Crystal record: NbMoC2 (P4/mmm)

NbMoC2 was modelled from TaMoC2 (P4/mmm; itself made from TaC by substitution) by replacing Ta by Nb.

Structure relaxed by r2SCAN in the program VASP. Relaxed separately: PBEsol (VASP) and the machine-learned potential PET-MAD-S 1.6.

Computing times, on virtual CPUs of a shared Intel Xeon server
Method | k-points | One run
r2SCAN (VASP) | 13×13×9 | not given
r2SCAN (GPAW) | 13×13×9 | 3.4 min on 2 CPUs
PBEsol (VASP) | 13×13×9 | not given
SCAN (GPAW) | 13×13×9 | 98 s on 8 CPUs
PET-MAD-S 1.6 | n/a | under 1 s on 1 CPU
One run is the wall time to compute the 4-atom cell from scratch, at fixed geometry with those k-points, plus any analysis of its bands, orbitals and charges, which differs between methods.

A machine-learned potential finds that this structure, once disturbed, distorts and gains at least 18 meV per atom. The formation energy's elemental references include diamond-cubic C. The Fermi velocity is from interpolated bands, which at times puts it 10 to 20% too low. The density of states is a broadened average over interpolated bands, and can be 20% or more from the value at the Fermi level itself.

The crystal is tetragonal, P4/mmm (No. 123), with a = 3.127 Å, c = 4.423 Å. Its sites are C 1b (0, 0, 1/2), 1c (1/2, 1/2, 0); Mo 1d (1/2, 1/2, 1/2); Nb 1a (0, 0, 0).

Property | r2SCAN | PBEsol | PET-MAD-S 1.6
Formation energy (eV/atom) | −0.297 | −0.280 | −0.280
Volume per atom (Å³) | 10.81 | 10.57 | 10.86
Bulk modulus (GPa) | 327 | 338 | 263
Density of states at E_F (states/eV per atom) | 0.45 | 0.45 | n/a
Shear modulus (GPa) | 196 | 201 | 121
Debye temperature from elasticity (K) | 732 | 738 | 579
Highest phonon at Γ (cm⁻¹) | n/a | 598 | 473
Mean Fermi velocity (10⁵ m/s) | 7.0 | 6.9 | n/a

It has no band gap in r2SCAN, and the states at the Fermi level are mainly Mo d and Nb d.

At 0 K, PBEsol finds no imaginary vibration at the zone centre, though PET-MAD-S 1.6 finds it unstable, with imaginary vibration at the zone centre (down to 150i cm⁻¹).